Relaxed structures: Al2O3

One point defect at a time was put into Al2O3: Al vacancy (site 1 of 3); Al vacancy (site 2 of 3); Al vacancy (site 3 of 3). The perfect cell has 40 atoms. Its lattice was held, and the atoms relaxed.

A neutral Al vacancy (site 1 of 3) in Al2O3 (R-3), 40-atom cell, spin-polarized, relaxed in r2SCAN (VASP):
{"group": "R-3", "cell": {"a": 9.599, "c": 13.397}, "sites": [["Al", "3b", 0, 0, 0.5], ["Al", "6c", 0, 0, 0.3076], ["Al", "9d", 0, 0.5, 0.5], ["Al", "9e", 0, 0.5, 0], ["Al", "18f", 0.0058, 0.502, 0.6928], ["O", "18f", 0.0038, 0.8487, 0.4075], ["O", "18f", 0.0055, 0.3497, 0.4073], ["O", "18f", 0.0077, 0.8266, 0.7428], ["O", "18f", 0.0191, 0.1915, 0.9214]]}

A neutral Al vacancy (site 1 of 3) in Al2O3 (R-3), 40-atom cell, spin-polarized, relaxed in PBE (VASP):
{"group": "R-3", "cell": {"a": 9.699, "c": 13.564}, "sites": [["Al", "3b", 0, 0, 0.5], ["Al", "6c", 0, 0, 0.3075], ["Al", "9d", 0, 0.5, 0.5], ["Al", "9e", 0, 0.5, 0], ["Al", "18f", 0.0066, 0.5027, 0.6931], ["O", "18f", 0.0034, 0.8486, 0.4075], ["O", "18f", 0.0056, 0.3493, 0.4073], ["O", "18f", 0.0068, 0.8269, 0.7431], ["O", "18f", 0.0203, 0.1934, 0.9217]]}

A neutral Al vacancy (site 2 of 3) in Al2O3 (R-3), 40-atom cell, spin-polarized, relaxed in r2SCAN (VASP):
{"group": "R-3", "cell": {"a": 9.599, "c": 13.397}, "sites": [["Al", "3a", 0, 0, 0], ["Al", "6c", 0, 0, 0.3304], ["Al", "9d", 0, 0.5, 0.5], ["Al", "9e", 0, 0.5, 0], ["Al", "18f", 0.004, 0.4998, 0.6944], ["O", "18f", 0.0043, 0.3482, 0.4124], ["O", "18f", 0.006, 0.838, 0.4053], ["O", "18f", 0.0136, 0.832, 0.7358], ["O", "18f", 0.018, 0.1772, 0.9259]]}

A neutral Al vacancy (site 2 of 3) in Al2O3 (R-3), 40-atom cell, spin-polarized, relaxed in PBE (VASP):
{"group": "R-3", "cell": {"a": 9.699, "c": 13.564}, "sites": [["Al", "3a", 0, 0, 0], ["Al", "6c", 0, 0, 0.3303], ["Al", "9d", 0, 0.5, 0.5], ["Al", "9e", 0, 0.5, 0], ["Al", "18f", 0.004, 0.4999, 0.6947], ["O", "18f", 0.0036, 0.3471, 0.4132], ["O", "18f", 0.0062, 0.8379, 0.404], ["O", "18f", 0.0138, 0.8317, 0.7362], ["O", "18f", 0.0181, 0.1772, 0.9261]]}
